Crystal record: Cu4MnTe3Se (Cm)

Cu4MnTe3Se was modelled from Cu4MnSe4 (I-42m) by replacing 75% of the Se by Te in an ordered pattern.

How was it computed?
r2SCAN: meta-GGA DFT (VASP), gave the structure
PBEsol: plane-wave DFT (VASP), relaxed for itself
PET-OMat-S: machine-learned potential, relaxed for itself

Computing times, on virtual CPUs of a shared Intel Xeon server
Method | k-points | One run
r2SCAN (VASP) | 7×7×7 | not given
PBEsol (VASP) | 7×7×7 | not given
HSE06 (VASP) | 4×4×4 | not given
PET-OMat-S | n/a | under 1 s on 1 CPU
PBEsol+DMFT (w2dynamics) | 6×6×6 | 4.7 min on 16 CPUs
One run is the wall time to compute the 9-atom cell from scratch, at fixed geometry with those k-points, plus any analysis of its bands, orbitals and charges, which differs between methods. DMFT's k-points and times are for primitive cells, which can have fewer atoms, and one run covers its bands and all the iterations of its loop.

r2SCAN tends to overstate a metal's moments. The formation energy's elemental references include antiferromagnetic fcc Mn. The spins were started parallel, and another order may lie lower.

Where are the atoms?
{"space_group": "Cm (No. 8)", "abc_angstrom": [8.18, 8.298, 7.142], "angles": [90, 123.91, 90], "sites": [["Mn", "2a", 0.9977, 0, 0.0025], ["Cu", "4b", 0.252, 0.2574, 0.0116], ["Cu", "2a", 0.217, 0, 0.4598], ["Cu", "2a", 0.7781, 0, 0.5229], ["Te", "4b", 0.3724, 0.2363, 0.7441], ["Te", "2a", 0.3936, 0, 0.2572], ["Se", "2a", 0.865, 0, 0.2463]]}

What does the calculation predict?
Formation energy (eV/atom): r2SCAN gives −0.231, PBEsol gives −0.083, PET-OMat-S gives −0.126
Spin moment per atom (μB): r2SCAN gives 0.39, PBEsol gives 0.34
Volume per atom (Å³): r2SCAN gives 22.35, PBEsol gives 21.43, PET-OMat-S gives 22.65
Bulk modulus (GPa): PET-OMat-S gives 53

It has no band gap in r2SCAN, and the states at the Fermi level are mainly Cu d and Te p. Dynamical mean-field theory (PBEsol+DMFT in w2dynamics; U = 6 eV and J = 0.76 eV on Mn d; a static U of 3 eV on Se p and 2 eV on Te p) describes the paramagnet at 600 K. Such results depend on U and J, and some true Mott insulators stay metals. The paramagnet is a metal whose carriers scatter off the localised d electrons of Mn, so no mass enhancement is given. It has unscreened d moments of up to 3.8 μB.

What is known of its stability?
At 0 K, PET-OMat-S finds no imaginary vibration in a supercell of 72 atoms. Its r2SCAN energy of mixing from Cu4MnSe4 and Cu4MnTe4 in the I-42m structure is +4 meV/atom.